Magnetic moments of Ba2CaV2O7 (Cmc21)

The starting structure is that of Ca3Mn2O7 (Cmc21), with Mn replaced by V, and the Ca on one of its sites replaced by Ba.

VASP relaxed the atoms and the lattice in PBE+U, with PBE PAW potentials (O, Ca_pv, V_pv, Ba_sv_GW), a 520 eV cutoff, Gaussian smearing of 0.05 eV, U = 3.25 eV on V d and 4×4×4 k-points along the computed cell's own vectors. r2SCAN was run once at that geometry, with no U, from the same starting spins. The spins are collinear and spin–orbit coupling is left out, so no moment has an orbital part. An atom's moment is the part within a sphere round it, so the atoms' moments needn't add up to the cell's. In a test, such moments on V to Ni lay typically 0.2 to 0.4 μB from measured ordered moments. In a test, a search of spin orders like the one below ended with antiparallel spins for three in four known antiferromagnets, and with parallel ones for seven in eight ferromagnets.

Computing times, on virtual CPUs of a shared Intel Xeon server
Method | k-points | Work | Runs | Total CPU time
PBE+U (VASP) | 4×4×4 | 1 cell of 24 atoms, relaxed | 14 | 22 h
r2SCAN (VASP) | 4×4×4 | 1 cell of 24 atoms, fixed geometry | 1 | 3 h
A total includes any relaxation, mostly from another method's geometry, and further runs for band edges, spin states, other properties or references, whose cells and meshes can differ.

The PBE+U formation energy is against the pure elements, each relaxed by the same method but with no U on V. It includes the fitted corrections of Wang et al. (2021) that the Materials Project uses: −0.687 eV for each O and −1.700 eV for each V. In a test on known compounds, such values lay typically 0.05 eV per atom from measured enthalpies, and over 0.18 in one case of ten. It doesn't show whether the crystal is stable against other compounds.

The crystal is orthorhombic (Cmc21). Its 24-atom cell in fractional coordinates:
a, b, c = 10.701, 10.701, 5.676 Å; α, β, γ = 90°, 90°, 30.69°
O 0.2685 0.7315 0.2645
O 0.7315 0.2685 0.7645
O 0.0766 0.0937 0.4965
O 0.0937 0.0766 0.9965
O 0.9234 0.9063 0.9965
O 0.9063 0.9234 0.4965
O 0.5838 0.5975 0.5118
O 0.5975 0.5838 0.0118
O 0.4162 0.4025 0.0118
O 0.4025 0.4162 0.5118
O 0.4256 0.9411 0.2554
O 0.9411 0.4256 0.7554
O 0.5744 0.0589 0.7554
O 0.0589 0.5744 0.2554
Ca 0.7504 0.2496 0.2239
Ca 0.2496 0.7504 0.7239
V 0.1593 0.6579 0.2489
V 0.6579 0.1593 0.7489
V 0.8407 0.3421 0.7489
V 0.3421 0.8407 0.2489
Ba 0.5722 0.0714 0.2532
Ba 0.0714 0.5722 0.7532
Ba 0.4278 0.9286 0.7532
Ba 0.9286 0.4278 0.2532

Spin moments in μB, in the same order of atoms:
PBE+U: 0.00 0.00 0.00 0.00 0.00 0.00 0.00 0.00 0.00 0.00 0.03 −0.03 0.03 −0.03 0.00 0.00 0.98 −0.98 0.98 −0.98 0.00 0.00 0.00 0.00
r2SCAN: 0.00 0.00 0.00 0.00 0.00 0.00 0.00 0.00 0.00 0.00 0.04 −0.04 0.04 −0.04 0.00 0.00 0.93 −0.93 0.93 −0.93 0.00 0.00 0.00 0.00

Property | Method and value
Net spin moment of the 24-atom cell | PBE+U gives 0.00 μB, r2SCAN gives 0.00 μB
Formation energy | PBE+U gives −2.923 eV/atom
Volume | PBE+U gives 13.82 Å³ per atom

In PBE+U the state given has antiparallel spins that cancel, and a gap at the computed k-points. Its spins started with sizes of 3 μB on V. The crystal was first relaxed from a start with parallel spins, and two other patterns of signs were then tried at that geometry. The lower lay 30 meV per atom of V below the first state, so it was relaxed in its turn and is the one given. The first had parallel spins, with a net moment of 4.00 μB for this cell. An order that wasn't tried may lie lower. The relaxation kept the symmetry of the atoms and their starting spins. Any distortions of under 0.02 Å were then averaged out.